SrCr3O6 (C2/m)

The starting structure is that of BaMn3O6 (C2/m), with Mn replaced by Cr, and Ba replaced by Sr.

VASP relaxed the atoms and the lattice in PBE+U, with PBE PAW potentials (O, Cr_pv, Sr_sv), a 520 eV cutoff, Gaussian smearing of 0.05 eV, U = 3.7 eV on Cr d and 6×4×6 k-points along the computed cell's own vectors. r2SCAN was run once at that geometry, with no U, from the same starting spins. Its potential for Cr has the 3p shell in the core. The spins are collinear and spin–orbit coupling is left out, so no moment has an orbital part. An atom's moment is the part within a sphere round it, so the atoms' moments needn't add up to the cell's. In a test, such moments on V to Ni lay typically 0.2 to 0.4 μB from measured ordered moments. In a test, a search of spin orders like the one below ended with antiparallel spins for three in four known antiferromagnets, and with parallel ones for seven in eight ferromagnets.

Computing times, on virtual CPUs of a shared Intel Xeon server
Method | k-points | Work | Runs | Total CPU time
PBE+U (VASP) | 6×4×6 | 1 cell of 20 atoms, relaxed | 9 | 15 h
r2SCAN (VASP) | 6×4×6 | 1 cell of 20 atoms, fixed geometry | 1 | 2 h
A total includes any relaxation, mostly from another method's geometry, and further runs for band edges, spin states, other properties or references, whose cells and meshes can differ.

In a metal, r2SCAN tends to overstate moments. The PBE+U formation energy is against the pure elements, each relaxed by the same method but with no U on Cr. It includes the fitted corrections of Wang et al. (2021) that the Materials Project uses: −0.687 eV for each O and −1.999 eV for each Cr. In a test on known compounds, such values lay typically 0.05 eV per atom from measured enthalpies, and over 0.18 in one case of ten. It doesn't show whether the crystal is stable against other compounds.

Property | Method and value
Net spin moment of the 20-atom cell | PBE+U gives 16.00 μB, r2SCAN gives 16.00 μB
Formation energy | PBE+U gives −2.429 eV/atom
Volume | PBE+U gives 11.44 Å³ per atom

In PBE+U the state given has parallel spins, and no gap or one of under 0.1 eV. Its spins started with sizes of 4 μB on Cr. The crystal was first relaxed from a start with parallel spins, and two other patterns of signs were then tried at that geometry. The first state is the one given. The nearest other had antiparallel spins that cancel, and lay 17 meV per atom of Cr above it. An order that wasn't tried may lie lower. The relaxation kept the symmetry of the atoms and their starting spins. Any distortions of under 0.02 Å were then averaged out.

The crystal is monoclinic (C2/m). Its 20-atom cell in extended XYZ format, in Å:
20
Lattice="0 3.8976 0 -0.769 0 5.6857 10.321 -1.9488 0.0251" pbc="T T T"
O 0 1.949 0
O -0.384 1.949 2.843
O 2.392 1.949 3.295
O 7.16 0 2.416
O 2.787 1.949 0.375
O 6.765 0 5.336
O 0.681 0 4.442
O 8.871 1.949 1.269
O 4.345 0 2.092
O 5.207 1.949 3.619
O 5.524 1.949 0.804
O 4.028 0 4.906
Cr 0.733 1.949 4.457
Cr 8.819 0 1.253
Cr 3.592 1.949 4.864
Cr 5.96 0 0.847
Cr 5.606 0 3.69
Cr 3.946 1.949 2.021
Sr 1.152 0 1.631
Sr 8.4 1.949 4.08

Spin moments in μB, in the same order of atoms:
PBE+U: −0.05 −0.02 −0.05 −0.05 −0.04 −0.04 −0.15 −0.15 −0.05 −0.05 −0.06 −0.06 2.41 2.41 2.90 2.90 2.90 2.90 0.00 0.00
r2SCAN: 0.03 0.06 0.00 0.00 0.02 0.02 −0.13 −0.13 −0.01 −0.01 −0.02 −0.02 2.30 2.30 2.79 2.79 2.81 2.81 0.00 0.00